Relaxed structures: NbTi3Si2Ge2

A uniaxial stress strained NbTi3Si2Ge2 along [001]. Positive strain is tensile. Indices refer to the conventional cell of the ordered crystal (Pmmm). The atoms and the rest of the lattice relaxed, so that the only stress is the imposed one.

NbTi3Si2Ge2 (Pmmm), relaxed in LDA (VASP):
{"group": "Pmmm", "cell": {"a": 3.579, "b": 4.492, "c": 7.44}, "sites": [["Ge", "2t", 0.5, 0.5, 0.2515], ["Nb", "1b", 0.5, 0, 0], ["Si", "2q", 0, 0, 0.2559], ["Ti", "1d", 0.5, 0, 0.5], ["Ti", "1e", 0, 0.5, 0], ["Ti", "1g", 0, 0.5, 0.5]]}

NbTi3Si2Ge2 (Pmmm), -2% uniaxial strain along [001], relaxed in r2SCAN (VASP):
{"group": "Pmmm", "cell": {"a": 3.669, "b": 4.618, "c": 7.331}, "sites": [["Ge", "2t", 0.5, 0.5, 0.2509], ["Nb", "1b", 0.5, 0, 0], ["Si", "2q", 0, 0, 0.2549], ["Ti", "1d", 0.5, 0, 0.5], ["Ti", "1e", 0, 0.5, 0], ["Ti", "1g", 0, 0.5, 0.5]]}

NbTi3Si2Ge2 (Pmmm), -2% uniaxial strain along [001], relaxed in PBEsol (GPAW):
{"group": "Pmmm", "cell": {"a": 3.64, "b": 4.537, "c": 7.343}, "sites": [["Ge", "2t", 0.5, 0.5, 0.2509], ["Nb", "1b", 0.5, 0, 0], ["Si", "2q", 0, 0, 0.255], ["Ti", "1d", 0.5, 0, 0.5], ["Ti", "1e", 0, 0.5, 0], ["Ti", "1g", 0, 0.5, 0.5]]}

NbTi3Si2Ge2 (Pmmm), -2% uniaxial strain along [001], relaxed in LDA (VASP):
{"group": "Pmmm", "cell": {"a": 3.618, "b": 4.521, "c": 7.291}, "sites": [["Ge", "2t", 0.5, 0.5, 0.2514], ["Nb", "1b", 0.5, 0, 0], ["Si", "2q", 0, 0, 0.2564], ["Ti", "1d", 0.5, 0, 0.5], ["Ti", "1e", 0, 0.5, 0], ["Ti", "1g", 0, 0.5, 0.5]]}

NbTi3Si2Ge2 (Pmmm), -1% uniaxial strain along [001], relaxed in r2SCAN (VASP):
{"group": "Pmmm", "cell": {"a": 3.65, "b": 4.599, "c": 7.406}, "sites": [["Ge", "2t", 0.5, 0.5, 0.2509], ["Nb", "1b", 0.5, 0, 0], ["Si", "2q", 0, 0, 0.2546], ["Ti", "1d", 0.5, 0, 0.5], ["Ti", "1e", 0, 0.5, 0], ["Ti", "1g", 0, 0.5, 0.5]]}

NbTi3Si2Ge2 (Pmmm), -1% uniaxial strain along [001], relaxed in PBEsol (GPAW):
{"group": "Pmmm", "cell": {"a": 3.62, "b": 4.522, "c": 7.418}, "sites": [["Ge", "2t", 0.5, 0.5, 0.2509], ["Nb", "1b", 0.5, 0, 0], ["Si", "2q", 0, 0, 0.2548], ["Ti", "1d", 0.5, 0, 0.5], ["Ti", "1e", 0, 0.5, 0], ["Ti", "1g", 0, 0.5, 0.5]]}

NbTi3Si2Ge2 (Pmmm), -1% uniaxial strain along [001], relaxed in LDA (VASP):
{"group": "Pmmm", "cell": {"a": 3.598, "b": 4.506, "c": 7.366}, "sites": [["Ge", "2t", 0.5, 0.5, 0.2514], ["Nb", "1b", 0.5, 0, 0], ["Si", "2q", 0, 0, 0.2562], ["Ti", "1d", 0.5, 0, 0.5], ["Ti", "1e", 0, 0.5, 0], ["Ti", "1g", 0, 0.5, 0.5]]}

NbTi3Si2Ge2 (Pmmm), +1% uniaxial strain along [001], relaxed in r2SCAN (VASP):
{"group": "Pmmm", "cell": {"a": 3.616, "b": 4.568, "c": 7.556}, "sites": [["Ge", "2t", 0.5, 0.5, 0.251], ["Nb", "1b", 0.5, 0, 0], ["Si", "2q", 0, 0, 0.2542], ["Ti", "1d", 0.5, 0, 0.5], ["Ti", "1e", 0, 0.5, 0], ["Ti", "1g", 0, 0.5, 0.5]]}

NbTi3Si2Ge2 (Pmmm), +1% uniaxial strain along [001], relaxed in PBEsol (GPAW):
{"group": "Pmmm", "cell": {"a": 3.581, "b": 4.495, "c": 7.568}, "sites": [["Ge", "2t", 0.5, 0.5, 0.251], ["Nb", "1b", 0.5, 0, 0], ["Si", "2q", 0, 0, 0.2544], ["Ti", "1d", 0.5, 0, 0.5], ["Ti", "1e", 0, 0.5, 0], ["Ti", "1g", 0, 0.5, 0.5]]}

NbTi3Si2Ge2 (Pmmm), +1% uniaxial strain along [001], relaxed in LDA (VASP):
{"group": "Pmmm", "cell": {"a": 3.56, "b": 4.478, "c": 7.514}, "sites": [["Ge", "2t", 0.5, 0.5, 0.2515], ["Nb", "1b", 0.5, 0, 0], ["Si", "2q", 0, 0, 0.2557], ["Ti", "1d", 0.5, 0, 0.5], ["Ti", "1e", 0, 0.5, 0], ["Ti", "1g", 0, 0.5, 0.5]]}

NbTi3Si2Ge2 (Pmmm), +2% uniaxial strain along [001], relaxed in r2SCAN (VASP):
{"group": "Pmmm", "cell": {"a": 3.598, "b": 4.551, "c": 7.631}, "sites": [["Ge", "2t", 0.5, 0.5, 0.2511], ["Nb", "1b", 0.5, 0, 0], ["Si", "2q", 0, 0, 0.254], ["Ti", "1d", 0.5, 0, 0.5], ["Ti", "1e", 0, 0.5, 0], ["Ti", "1g", 0, 0.5, 0.5]]}

NbTi3Si2Ge2 (Pmmm), +2% uniaxial strain along [001], relaxed in PBEsol (GPAW):
{"group": "Pmmm", "cell": {"a": 3.562, "b": 4.481, "c": 7.643}, "sites": [["Ge", "2t", 0.5, 0.5, 0.2511], ["Nb", "1b", 0.5, 0, 0], ["Si", "2q", 0, 0, 0.2542], ["Ti", "1d", 0.5, 0, 0.5], ["Ti", "1e", 0, 0.5, 0], ["Ti", "1g", 0, 0.5, 0.5]]}

NbTi3Si2Ge2 (Pmmm), +2% uniaxial strain along [001], relaxed in LDA (VASP):
{"group": "Pmmm", "cell": {"a": 3.541, "b": 4.462, "c": 7.589}, "sites": [["Ge", "2t", 0.5, 0.5, 0.2516], ["Nb", "1b", 0.5, 0, 0], ["Si", "2q", 0, 0, 0.2555], ["Ti", "1d", 0.5, 0, 0.5], ["Ti", "1e", 0, 0.5, 0], ["Ti", "1g", 0, 0.5, 0.5]]}

NbTi3Si2Ge2 (Pmmm), +2% uniaxial strain along [001], other dimensions held, relaxed in r2SCAN (VASP):
{"group": "Pmmm", "cell": {"a": 3.633, "b": 4.583, "c": 7.631}, "sites": [["Ge", "2t", 0.5, 0.5, 0.2509], ["Nb", "1b", 0.5, 0, 0], ["Si", "2q", 0, 0, 0.2538], ["Ti", "1d", 0.5, 0, 0.5], ["Ti", "1e", 0, 0.5, 0], ["Ti", "1g", 0, 0.5, 0.5]]}

NbTi3Si2Ge2 (Pmmm), +2% uniaxial strain along [001], other dimensions held, relaxed in PBEsol (GPAW):
{"group": "Pmmm", "cell": {"a": 3.6, "b": 4.509, "c": 7.643}, "sites": [["Ge", "2t", 0.5, 0.5, 0.2509], ["Nb", "1b", 0.5, 0, 0], ["Si", "2q", 0, 0, 0.254], ["Ti", "1d", 0.5, 0, 0.5], ["Ti", "1e", 0, 0.5, 0], ["Ti", "1g", 0, 0.5, 0.5]]}

NbTi3Si2Ge2 (Pmmm), +2% uniaxial strain along [001], other dimensions held, relaxed in LDA (VASP):
{"group": "Pmmm", "cell": {"a": 3.579, "b": 4.492, "c": 7.589}, "sites": [["Ge", "2t", 0.5, 0.5, 0.2514], ["Nb", "1b", 0.5, 0, 0], ["Si", "2q", 0, 0, 0.2554], ["Ti", "1d", 0.5, 0, 0.5], ["Ti", "1e", 0, 0.5, 0], ["Ti", "1g", 0, 0.5, 0.5]]}
